Relaxed structures: SrSnO3

Hydrostatic pressure was applied to SrSnO3. The atoms and the lattice relaxed at each pressure.

SrSnO3 (Pm-3m), at 2.5 GPa, relaxed in r2SCAN (VASP):
{"group": "Pm-3m", "cell": {"a": 4.047}, "sites": [["O", "3d", 0, 0, 0.5], ["Sn", "1a", 0, 0, 0], ["Sr", "1b", 0.5, 0.5, 0.5]]}

SrSnO3 (Pm-3m), at 5 GPa, relaxed in r2SCAN (VASP):
{"group": "Pm-3m", "cell": {"a": 4.029}, "sites": [["O", "3d", 0, 0, 0.5], ["Sn", "1a", 0, 0, 0], ["Sr", "1b", 0.5, 0.5, 0.5]]}

SrSnO3 (Pm-3m), at 10 GPa, relaxed in r2SCAN (VASP):
{"group": "Pm-3m", "cell": {"a": 3.996}, "sites": [["O", "3d", 0, 0, 0.5], ["Sn", "1a", 0, 0, 0], ["Sr", "1b", 0.5, 0.5, 0.5]]}
